Relaxed structures: LiYbCd

A uniaxial stress strained LiYbCd along [11-20]. Positive strain is tensile. The atoms and the rest of the lattice relaxed, so that the only stress is the imposed one.

LiYbCd (P-6m2), relaxed in r2SCAN (VASP):
{"group": "P-6m2", "cell": {"a": 4.922, "c": 10.74}, "sites": [["Cd", "1c", "1/3", "2/3", 0], ["Cd", "2g", 0, 0, 0.3347], ["Li", "1a", 0, 0, 0], ["Li", "2h", "1/3", "2/3", 0.3244], ["Yb", "1f", "2/3", "1/3", 0.5], ["Yb", "2i", "2/3", "1/3", 0.166]]}

LiYbCd (P-6m2), -1.5% uniaxial strain along [11-20], relaxed in r2SCAN (VASP):
{"group": "Amm2", "cell": {"a": 10.785, "b": 4.849, "c": 8.576}, "sites": [["Cd", "2a", 0, 0, 0.668], ["Cd", "4c", 0.335, 0, 0.9991], ["Li", "2a", 0, 0, 0.0015], ["Li", "4c", 0.3249, 0, 0.6661], ["Yb", "2b", 0.5, 0, 0.3321], ["Yb", "4c", 0.1661, 0, 0.334]]}

LiYbCd (P-6m2), -1.5% uniaxial strain along [11-20], relaxed in PBEsol (VASP):
{"group": "Amm2", "cell": {"a": 10.489, "b": 4.82, "c": 8.524}, "sites": [["Cd", "2a", 0, 0, 0.6669], ["Cd", "4c", 0.3351, 0, 0.9997], ["Li", "2a", 0, 0, 0.0001], ["Li", "4c", 0.3243, 0, 0.6667], ["Yb", "2b", 0.5, 0, 0.3328], ["Yb", "4c", 0.1659, 0, 0.3337]]}

LiYbCd (P-6m2), -3% uniaxial strain along [11-20], relaxed in r2SCAN (VASP):
{"group": "Amm2", "cell": {"a": 10.839, "b": 4.775, "c": 8.632}, "sites": [["Cd", "2a", 0, 0, 0.6692], ["Cd", "4c", 0.3351, 0, 0.9986], ["Li", "2a", 0, 0, 0.0016], ["Li", "4c", 0.3247, 0, 0.6653], ["Yb", "2b", 0.5, 0, 0.3316], ["Yb", "4c", 0.166, 0, 0.3349]]}

LiYbCd (P-6m2), -3% uniaxial strain along [11-20], relaxed in PBEsol (VASP):
{"group": "Amm2", "cell": {"a": 10.524, "b": 4.746, "c": 8.587}, "sites": [["Cd", "2a", 0, 0, 0.6674], ["Cd", "4c", 0.3352, 0, 0.9992], ["Li", "2a", 0, 0, 0.0001], ["Li", "4c", 0.3244, 0, 0.6668], ["Yb", "2b", 0.5, 0, 0.3322], ["Yb", "4c", 0.1659, 0, 0.3342]]}

LiYbCd (P-6m2), -4.5% uniaxial strain along [11-20], relaxed in r2SCAN (VASP):
{"group": "Amm2", "cell": {"a": 10.888, "b": 4.702, "c": 8.694}, "sites": [["Cd", "2a", 0, 0, 0.6702], ["Cd", "4c", 0.3353, 0, 0.9978], ["Li", "2a", 0, 0, 0.002], ["Li", "4c", 0.3245, 0, 0.6652], ["Yb", "2b", 0.5, 0, 0.3307], ["Yb", "4c", 0.1659, 0, 0.3356]]}

LiYbCd (P-6m2), -4.5% uniaxial strain along [11-20], relaxed in PBEsol (VASP):
{"group": "Amm2", "cell": {"a": 10.55, "b": 4.673, "c": 8.663}, "sites": [["Cd", "2a", 0, 0, 0.6679], ["Cd", "4c", 0.3353, 0, 0.9985], ["Li", "2a", 0, 0, 0.9999], ["Li", "4c", 0.3242, 0, 0.6671], ["Yb", "2b", 0.5, 0, 0.3316], ["Yb", "4c", 0.1658, 0, 0.3347]]}

LiYbCd (P-6m2), -4.5% uniaxial strain along [11-20], other dimensions held, relaxed in r2SCAN (VASP):
{"group": "Amm2", "cell": {"a": 10.722, "b": 4.702, "c": 8.527}, "sites": [["Cd", "2a", 0, 0, 0.6692], ["Cd", "4c", 0.335, 0, 0.9984], ["Li", "2a", 0, 0, 0.0021], ["Li", "4c", 0.3249, 0, 0.6656], ["Yb", "2b", 0.5, 0, 0.331], ["Yb", "4c", 0.166, 0, 0.3349]]}

LiYbCd (P-6m2), -4.5% uniaxial strain along [11-20], other dimensions held, relaxed in PBEsol (VASP):
{"group": "Amm2", "cell": {"a": 10.453, "b": 4.673, "c": 8.475}, "sites": [["Cd", "2a", 0, 0, 0.6671], ["Cd", "4c", 0.3349, 0, 0.9993], ["Li", "2a", 0, 0, 0.9996], ["Li", "4c", 0.3244, 0, 0.6671], ["Yb", "2b", 0.5, 0, 0.332], ["Yb", "4c", 0.1659, 0, 0.3342]]}
